Relaxed structures: LaPtBi

In LaPtBi, a fraction x of the Bi atoms was replaced by Sb. Every composition used one cell of 12 atoms with 4 of these sites, and the atoms and the lattice relaxed.

LaPtBi (F-43m), relaxed in LDA (VASP):
{"group": "F-43m", "cell": {"a": 6.826}, "sites": [["Bi", "4a", 0, 0, 0], ["La", "4b", 0, 0, 0.5], ["Pt", "4d", 0.25, 0.25, 0.75]]}

LaPtBi (F-43m), relaxed in PBE (CP2K):
{"group": "F-43m", "cell": {"a": 6.998}, "sites": [["Bi", "4a", 0, 0, 0], ["La", "4b", 0, 0, 0.5], ["Pt", "4d", 0.25, 0.25, 0.75]]}

La4Pt4Bi3Sb (P-43m), relaxed in r2SCAN (our DFT code):
{"group": "P-43m", "cell": {"a": 6.914}, "sites": [["Bi", "3c", 0, 0.5, 0.5], ["La", "1b", 0.5, 0.5, 0.5], ["La", "3d", 0, 0, 0.5], ["Pt", "4e", 0.2442, 0.2442, 0.7558], ["Sb", "1a", 0, 0, 0]]}

La2Pt2BiSb (P-4m2), relaxed in PBEsol (our DFT code):
{"group": "P-4m2", "cell": {"a": 4.819, "c": 6.819}, "sites": [["Bi", "1c", 0.5, 0.5, 0.5], ["La", "1b", 0.5, 0.5, 0], ["La", "1d", 0, 0, 0.5], ["Pt", "2g", 0, 0.5, 0.2406], ["Sb", "1a", 0, 0, 0]]}

La2Pt2BiSb (P-4m2), relaxed in LDA (VASP):
{"group": "P-4m2", "cell": {"a": 4.791, "c": 6.779}, "sites": [["Bi", "1c", 0.5, 0.5, 0.5], ["La", "1b", 0.5, 0.5, 0], ["La", "1d", 0, 0, 0.5], ["Pt", "2g", 0, 0.5, 0.2406], ["Sb", "1a", 0, 0, 0]]}

La2Pt2BiSb (P-4m2), relaxed in r2SCAN (our DFT code):
{"group": "P-4m2", "cell": {"a": 4.871, "c": 6.892}, "sites": [["Bi", "1c", 0.5, 0.5, 0.5], ["La", "1b", 0.5, 0.5, 0], ["La", "1d", 0, 0, 0.5], ["Pt", "2g", 0, 0.5, 0.24], ["Sb", "1a", 0, 0, 0]]}

La2Pt2BiSb (P-4m2), relaxed in PBE (CP2K):
{"group": "P-4m2", "cell": {"a": 4.91, "c": 6.948}, "sites": [["Bi", "1c", 0.5, 0.5, 0.5], ["La", "1b", 0.5, 0.5, 0], ["La", "1d", 0, 0, 0.5], ["Pt", "2g", 0, 0.5, 0.2407], ["Sb", "1a", 0, 0, 0]]}

La4Pt4BiSb3 (P-43m), relaxed in r2SCAN (our DFT code):
{"group": "P-43m", "cell": {"a": 6.863}, "sites": [["Bi", "1b", 0.5, 0.5, 0.5], ["La", "1a", 0, 0, 0], ["La", "3c", 0, 0.5, 0.5], ["Pt", "4e", 0.2456, 0.2456, 0.2456], ["Sb", "3d", 0, 0, 0.5]]}
